Relaxed structures: YInI6

One point defect at a time was put into a sheet of YInI6: Y vacancy; I vacancy; Y-on-In antisite. The perfect cell has 32 atoms. Its lattice was held, and the atoms relaxed.

A sheet of YInI6, relaxed in HSE06:
32
Lattice="15.0916 0 0 -7.5458 13.0697 0 0 0 16.5651" pbc="T T F"
I -1.09 2.231 6.561
I 6.456 2.231 6.561
I 2.374 4.456 6.561
I 9.92 4.456 6.561
I -1.284 6.344 6.561
I 6.261 6.344 6.561
I -4.863 8.766 6.561
I 2.683 8.766 6.561
I -1.399 10.991 6.561
I 6.147 10.991 6.561
I -5.057 12.879 6.561
I 2.489 12.879 6.561
In 0 4.344 8.283
In 7.546 4.344 8.283
Y 3.773 6.522 8.283
Y 11.319 6.522 8.283
In -3.773 10.879 8.283
In 3.773 10.879 8.283
Y 0 13.057 8.283
Y 7.546 13.057 8.283
I 1.09 2.231 10.005
I 8.636 2.231 10.005
I -2.374 4.456 10.005
I 5.171 4.456 10.005
I 1.284 6.344 10.005
I 8.83 6.344 10.005
I -2.683 8.766 10.005
I 4.863 8.766 10.005
I -6.147 10.991 10.005
I 1.399 10.991 10.005
I -2.489 12.879 10.005
I 5.057 12.879 10.005

A sheet of YInI6, relaxed in PBEsol:
32
Lattice="14.7728 0 0 -7.3864 12.7936 0 0 0 16.5651" pbc="T T F"
I -1.121 2.174 6.56
I 6.265 2.174 6.56
I 2.361 4.32 6.56
I 9.747 4.32 6.56
I -1.239 6.262 6.56
I 6.147 6.262 6.56
I -4.814 8.57 6.56
I 2.572 8.57 6.56
I -1.333 10.717 6.56
I 6.054 10.717 6.56
I -4.933 12.659 6.56
I 2.454 12.659 6.56
In 0 4.252 8.283
In 7.386 4.252 8.283
Y 3.693 6.384 8.283
Y 11.08 6.384 8.283
In -3.693 10.649 8.283
In 3.693 10.649 8.283
Y 0 12.781 8.283
Y 7.386 12.781 8.283
I 1.121 2.174 10.005
I 8.508 2.174 10.005
I -2.361 4.32 10.005
I 5.026 4.32 10.005
I 1.239 6.262 10.005
I 8.626 6.262 10.005
I -2.572 8.57 10.005
I 4.814 8.57 10.005
I -6.054 10.717 10.005
I 1.333 10.717 10.005
I -2.454 12.659 10.005
I 4.933 12.659 10.005

A sheet of YInI6, relaxed in r2SCAN:
32
Lattice="15.0362 0 0 -7.5181 13.0217 0 0 0 16.5651" pbc="T T F"
I -1.12 2.22 6.555
I 6.398 2.22 6.555
I 2.386 4.412 6.555
I 9.904 4.412 6.555
I -1.266 6.352 6.555
I 6.252 6.352 6.555
I -4.879 8.731 6.555
I 2.639 8.731 6.555
I -1.373 10.923 6.555
I 6.145 10.923 6.555
I -5.025 12.863 6.555
I 2.493 12.863 6.555
In 0 4.328 8.283
In 7.518 4.328 8.283
Y 3.759 6.498 8.283
Y 11.277 6.498 8.283
In -3.759 10.839 8.283
In 3.759 10.839 8.283
Y 0 13.009 8.283
Y 7.518 13.009 8.283
I 1.12 2.22 10.01
I 8.638 2.22 10.01
I -2.386 4.412 10.01
I 5.133 4.412 10.01
I 1.266 6.352 10.01
I 8.784 6.352 10.01
I -2.639 8.731 10.01
I 4.879 8.731 10.01
I -6.145 10.923 10.01
I 1.373 10.923 10.01
I -2.493 12.863 10.01
I 5.025 12.863 10.01

A neutral Y vacancy in a sheet of YInI6, 32-atom cell, spin-polarized, relaxed in HSE06:
31
Lattice="15.0916 0 0 -7.5458 13.0697 0 0 0 16.5651" pbc="T T F"
I 6.561 2.24 6.451
I -1.33 6.248 6.451
I 6.087 11.078 6.451
I -0.943 2.289 6.555
I 9.796 4.554 6.555
I -4.854 8.763 6.569
I -1.4 11 6.569
I 2.465 12.722 6.555
I -5.064 12.873 6.569
I 2.757 4.18 6.995
I 6.309 6.814 6.995
I 2.252 8.573 6.995
In 0.132 4.42 8.283
In 7.414 4.42 8.283
Y 11.319 6.516 8.283
In 3.773 10.726 8.283
In -3.773 10.879 8.283
Y 0.005 13.06 8.283
Y 7.54 13.06 8.283
I 4.789 4.18 9.57
I 1.237 6.814 9.57
I 5.293 8.573 9.57
I 8.489 2.289 10.01
I -2.25 4.554 10.01
I -2.692 8.763 9.996
I -6.146 11 9.996
I 5.081 12.722 10.01
I -2.481 12.873 9.996
I 0.984 2.24 10.114
I 8.876 6.248 10.114
I 1.459 11.078 10.114

A neutral Y vacancy in a sheet of YInI6, 32-atom cell, spin-polarized, relaxed in PBEsol:
31
Lattice="14.7728 0 0 -7.3864 12.7936 0 0 0 16.5651" pbc="T T F"
I 6.361 2.174 6.459
I -1.287 6.179 6.459
I 6.006 10.8 6.459
I -0.966 2.237 6.554
I 9.615 4.423 6.554
I -4.811 8.57 6.57
I -1.334 10.72 6.57
I 2.431 12.493 6.554
I -4.935 12.656 6.57
I 2.721 4.092 6.973
I 6.165 6.688 6.973
I 2.194 8.373 6.973
In 0.139 4.332 8.283
In 7.248 4.332 8.283
Y 11.08 6.384 8.283
In 3.693 10.489 8.283
In -3.693 10.649 8.283
Y 0 12.781 8.283
Y 7.386 12.781 8.283
I 4.666 4.092 9.592
I 1.222 6.688 9.592
I 5.192 8.373 9.592
I 8.352 2.237 10.011
I -2.228 4.423 10.011
I -2.575 8.57 9.995
I -6.053 10.72 9.995
I 4.956 12.493 10.011
I -2.451 12.656 9.995
I 1.025 2.174 10.106
I 8.674 6.179 10.106
I 1.381 10.8 10.106

A neutral Y vacancy in a sheet of YInI6, 32-atom cell, spin-polarized, relaxed in r2SCAN:
31
Lattice="15.0362 0 0 -7.5181 13.0217 0 0 0 16.5651" pbc="T T F"
I 6.495 2.225 6.449
I -1.31 6.265 6.449
I 6.092 11.005 6.449
I -0.983 2.275 6.553
I 9.787 4.503 6.553
I -4.874 8.73 6.564
I -1.376 10.928 6.564
I 2.473 12.716 6.553
I -5.028 12.858 6.564
I 2.742 4.177 6.962
I 6.278 6.778 6.962
I 2.257 8.54 6.962
In 0.129 4.402 8.283
In 7.389 4.402 8.283
Y 11.277 6.496 8.283
In 3.759 10.689 8.283
In -3.759 10.839 8.283
Y 0.002 13.01 8.283
Y 7.516 13.01 8.283
I 4.776 4.177 9.603
I 1.24 6.778 9.603
I 5.261 8.54 9.603
I 8.501 2.275 10.012
I -2.269 4.503 10.012
I -2.644 8.73 10.001
I -6.143 10.928 10.001
I 5.045 12.716 10.012
I -2.49 12.858 10.001
I 1.023 2.225 10.116
I 8.828 6.265 10.116
I 1.426 11.005 10.116

A neutral I vacancy in a sheet of YInI6, 32-atom cell, spin-polarized, relaxed in HSE06:
31
Lattice="15.0916 0 0 -7.5458 13.0697 0 0 0 16.5651" pbc="T T F"
I -5.071 9.048 6.256
I -1.074 2.116 6.432
I 2.593 4.507 6.487
I -1.475 6.376 6.541
I 2.5 0.003 6.641
I 6.465 2.213 6.637
I 9.998 4.327 6.647
I 2.705 8.713 6.608
I 6.129 10.947 6.575
I -1.462 11.036 6.565
I 2.448 12.819 6.567
I 6.381 6.357 6.678
Y 11.054 6.867 7.846
In 0.225 4.268 8.188
Y 15.01 0.018 8.278
In 3.772 10.831 8.303
In -3.807 11.042 8.277
Y 0.018 13.023 8.34
In 7.584 4.3 8.352
Y 3.822 6.514 8.378
I -2.767 8.73 9.828
I -6.173 10.927 9.919
I 9.037 6.271 10.01
I 4.944 8.788 10.043
I 1.373 10.91 10.017
I 4.982 12.868 10.005
I 8.683 2.175 10.066
I 5.266 4.46 10.104
I 1.419 6.346 10.118
I -2.463 12.863 10.099
I 0.889 2.101 10.19

A neutral I vacancy in a sheet of YInI6, 32-atom cell, spin-polarized, relaxed in PBEsol:
31
Lattice="14.7728 0 0 -7.3864 12.7936 0 0 0 16.5651" pbc="T T F"
I -5.039 8.864 6.297
I -1.13 2.089 6.409
I 2.582 4.359 6.444
I -1.419 6.35 6.509
I 6.041 10.698 6.542
I 2.631 8.509 6.551
I -1.408 10.755 6.587
I 2.402 12.593 6.579
I 2.464 0.073 6.652
I 6.312 2.141 6.657
I 6.313 6.236 6.666
I 9.91 4.136 6.783
Y 10.823 6.738 7.887
In 0.192 4.227 8.115
Y 14.677 0.043 8.26
Y 3.761 6.359 8.324
In 3.7 10.584 8.281
In -3.745 10.805 8.293
In 7.441 4.187 8.394
Y 0.018 12.725 8.376
I -2.673 8.528 9.88
I -6.106 10.68 9.92
I 8.815 6.188 10.043
I 1.355 6.287 10.031
I 4.923 8.571 9.998
I 1.319 10.587 10.007
I 4.858 12.622 10.002
I 8.516 2.085 10.137
I 5.092 4.316 10.093
I -2.437 12.629 10.12
I 0.852 2.115 10.154

A neutral I vacancy in a sheet of YInI6, 32-atom cell, spin-polarized, relaxed in r2SCAN:
31
Lattice="15.0362 0 0 -7.5181 13.0217 0 0 0 16.5651" pbc="T T F"
I -5.072 8.981 6.261
I -1.125 2.123 6.45
I 2.542 4.447 6.523
I -1.423 6.4 6.485
I 2.503 0.004 6.608
I 6.414 2.205 6.631
I 2.657 8.68 6.604
I 6.127 10.886 6.561
I -1.428 10.964 6.555
I 2.459 12.809 6.567
I 9.995 4.282 6.66
I 6.342 6.349 6.666
Y 11.056 6.825 7.853
In 0.164 4.274 8.218
Y 14.97 0.021 8.27
In 3.765 10.793 8.303
In -3.789 10.982 8.266
Y 0.019 12.978 8.34
In 7.55 4.292 8.357
Y 3.784 6.485 8.385
I -2.702 8.682 9.842
I -6.163 10.855 9.915
I 8.985 6.291 10.003
I 4.955 8.747 10.046
I 1.358 10.856 10.027
I 4.975 12.844 10.015
I 8.663 2.167 10.082
I 5.211 4.42 10.114
I 1.367 6.372 10.129
I -2.475 12.838 10.091
I 0.976 2.098 10.164

A neutral Y-on-In antisite in a sheet of YInI6, 32-atom cell, relaxed in HSE06:
32
Lattice="15.0916 0 0 -7.5458 13.0697 0 0 0 16.5651" pbc="T T F"
I -1.056 2.144 6.488
I 2.433 4.53 6.488
I -1.377 6.358 6.488
I 6.458 2.231 6.557
I 9.929 4.438 6.576
I 6.296 6.365 6.566
I -4.899 8.786 6.566
I 2.663 8.768 6.576
I -1.4 10.993 6.557
I 6.148 10.95 6.566
I -5.046 12.895 6.576
I 2.487 12.877 6.557
Y 0 4.344 8.283
In 7.546 4.343 8.283
Y 3.803 6.54 8.283
Y 11.288 6.54 8.283
In -3.772 10.879 8.283
In 3.772 10.879 8.283
Y 7.546 13.022 8.283
Y 0 13.057 8.283
I 8.633 2.231 10.008
I 5.163 4.438 9.989
I 8.795 6.365 9.999
I -2.663 8.768 9.989
I 4.899 8.786 9.999
I -6.148 10.95 9.999
I 1.4 10.993 10.008
I -2.487 12.877 10.008
I 5.046 12.895 9.989
I 1.056 2.144 10.077
I -2.433 4.53 10.077
I 1.377 6.358 10.077

A neutral Y-on-In antisite in a sheet of YInI6, 32-atom cell, relaxed in PBEsol:
32
Lattice="14.7728 0 0 -7.3864 12.7936 0 0 0 16.5651" pbc="T T F"
I -1.094 2.104 6.498
I 2.408 4.378 6.498
I -1.313 6.274 6.498
I 6.271 2.175 6.557
I 9.758 4.305 6.574
I 6.179 6.285 6.569
I -4.85 8.586 6.569
I 2.553 8.569 6.574
I -1.337 10.721 6.557
I 6.058 10.678 6.569
I -4.925 12.676 6.574
I 2.453 12.653 6.557
Y 0 4.252 8.283
In 7.386 4.255 8.283
Y 3.715 6.397 8.283
Y 11.058 6.397 8.283
In -3.696 10.647 8.283
In 3.696 10.647 8.283
Y 0 12.781 8.283
Y 7.386 12.756 8.283
I 8.502 2.175 10.008
I 5.015 4.305 9.991
I 8.594 6.285 9.996
I -2.553 8.569 9.991
I 4.85 8.586 9.996
I -6.058 10.678 9.996
I 1.337 10.721 10.008
I -2.453 12.653 10.008
I 4.925 12.676 9.991
I 1.094 2.104 10.067
I -2.408 4.378 10.067
I 1.313 6.274 10.067

A neutral Y-on-In antisite in a sheet of YInI6, 32-atom cell, relaxed in r2SCAN:
32
Lattice="15.0362 0 0 -7.5181 13.0217 0 0 0 16.5651" pbc="T T F"
I -1.099 2.138 6.491
I 2.446 4.471 6.491
I -1.347 6.374 6.491
I 6.403 2.221 6.552
I 9.912 4.398 6.567
I 6.285 6.372 6.56
I -4.913 8.749 6.56
I 2.623 8.73 6.567
I -1.377 10.926 6.552
I 6.146 10.885 6.56
I -5.017 12.877 6.567
I 2.492 12.858 6.552
Y 0 4.328 8.283
In 7.518 4.329 8.283
Y 3.787 6.514 8.283
Y 11.249 6.514 8.283
In -3.76 10.838 8.283
In 3.76 10.838 8.283
Y 0 13.009 8.283
Y 7.518 12.977 8.283
I 8.633 2.221 10.013
I 5.124 4.398 9.998
I 8.751 6.372 10.005
I -2.623 8.73 9.998
I 4.913 8.749 10.005
I -6.146 10.885 10.005
I 1.377 10.926 10.013
I -2.492 12.858 10.013
I 5.017 12.877 9.998
I 1.099 2.138 10.074
I -2.446 4.471 10.074
I 1.347 6.374 10.074
